Relaxed structures: SnO2

Biaxial strain was applied to SnO2 in the (001) plane. Positive strain is tensile. The atoms and the rest of the lattice relaxed, so that the only stress is the imposed one.

SnO2 (P42/mnm), relaxed in revTPSS (VASP):
{"group": "P4_2/mnm", "cell": {"a": 4.806, "c": 3.243}, "sites": [["O", "4f", 0.1938, 0.8062, 0.5], ["Sn", "2a", 0, 0, 0]]}

SnO2 (P42/mnm), -1% biaxial strain in the (001) plane, relaxed in revTPSS (VASP):
{"group": "P4_2/mnm", "cell": {"a": 4.758, "c": 3.267}, "sites": [["O", "4f", 0.1935, 0.8065, 0.5], ["Sn", "2a", 0, 0, 0]]}

SnO2 (P42/mnm), -2% biaxial strain in the (001) plane, relaxed in revTPSS (VASP):
{"group": "P4_2/mnm", "cell": {"a": 4.709, "c": 3.294}, "sites": [["O", "4f", 0.1931, 0.8069, 0.5], ["Sn", "2a", 0, 0, 0]]}

SnO2 (P42/mnm), -3% biaxial strain in the (001) plane, relaxed in PBE (VASP):
{"group": "P4_2/mnm", "cell": {"a": 4.687, "c": 3.317}, "sites": [["O", "4f", 0.193, 0.807, 0.5], ["Sn", "2a", 0, 0, 0]]}

SnO2 (P42/mnm), -3% biaxial strain in the (001) plane, relaxed in revTPSS (VASP):
{"group": "P4_2/mnm", "cell": {"a": 4.661, "c": 3.322}, "sites": [["O", "4f", 0.1925, 0.8075, 0.5], ["Sn", "2a", 0, 0, 0]]}

SnO2 (P42/mnm), -3% biaxial strain in the (001) plane, other dimensions held, relaxed in PBE (VASP):
{"group": "P4_2/mnm", "cell": {"a": 4.687, "c": 3.242}, "sites": [["O", "4f", 0.1939, 0.8061, 0.5], ["Sn", "2a", 0, 0, 0]]}

SnO2 (P42/mnm), -3% biaxial strain in the (001) plane, other dimensions held, relaxed in revTPSS (VASP):
{"group": "P4_2/mnm", "cell": {"a": 4.661, "c": 3.243}, "sites": [["O", "4f", 0.1937, 0.8063, 0.5], ["Sn", "2a", 0, 0, 0]]}
